Relaxed structures: TaNbN

In TaNbN, every Nb atom was replaced by V or Mo. Each began in the structure of TaNbN, and the atoms and the lattice relaxed within its symmetry.

TaNbN (P3m1), relaxed in revPBE (GPAW):
{"group": "P3m1", "cell": {"a": 3.13, "c": 4.872}, "sites": [["N", "1a", 0, 0, 0.9991], ["Nb", "1b", "1/3", "2/3", 0.2514], ["Ta", "1c", "2/3", "1/3", 0.7495]]}

TaVN (P3m1), relaxed in revPBE (GPAW):
{"group": "P3m1", "cell": {"a": 3.028, "c": 4.671}, "sites": [["N", "1a", 0, 0, 0.0154], ["Ta", "1c", "2/3", "1/3", 0.7411], ["V", "1b", "1/3", "2/3", 0.2435]]}

TaMoN (P3m1), relaxed in PBE (Quantum ESPRESSO):
{"group": "P3m1", "cell": {"a": 3.093, "c": 4.708}, "sites": [["Mo", "1b", "1/3", "2/3", 0.2521], ["N", "1a", 0, 0, 0.002], ["Ta", "1c", "2/3", "1/3", 0.7459]]}

TaMoN (P3m1), relaxed in revPBE (GPAW):
{"group": "P3m1", "cell": {"a": 3.105, "c": 4.721}, "sites": [["Mo", "1b", "1/3", "2/3", 0.2517], ["N", "1a", 0, 0, 0.0028], ["Ta", "1c", "2/3", "1/3", 0.7455]]}

TaVN (P3m1), held on the lattice of TaNbN, relaxed in PBE (Quantum ESPRESSO):
{"group": "P3m1", "cell": {"a": 3.123, "c": 4.861}, "sites": [["N", "1a", 0, 0, 0.0151], ["Ta", "1c", "2/3", "1/3", 0.7521], ["V", "1b", "1/3", "2/3", 0.2328]]}

TaVN (P3m1), held on the lattice of TaNbN, relaxed in revPBE (GPAW):
{"group": "P3m1", "cell": {"a": 3.13, "c": 4.872}, "sites": [["N", "1a", 0, 0, 0.0134], ["Ta", "1c", "2/3", "1/3", 0.7507], ["V", "1b", "1/3", "2/3", 0.2359]]}
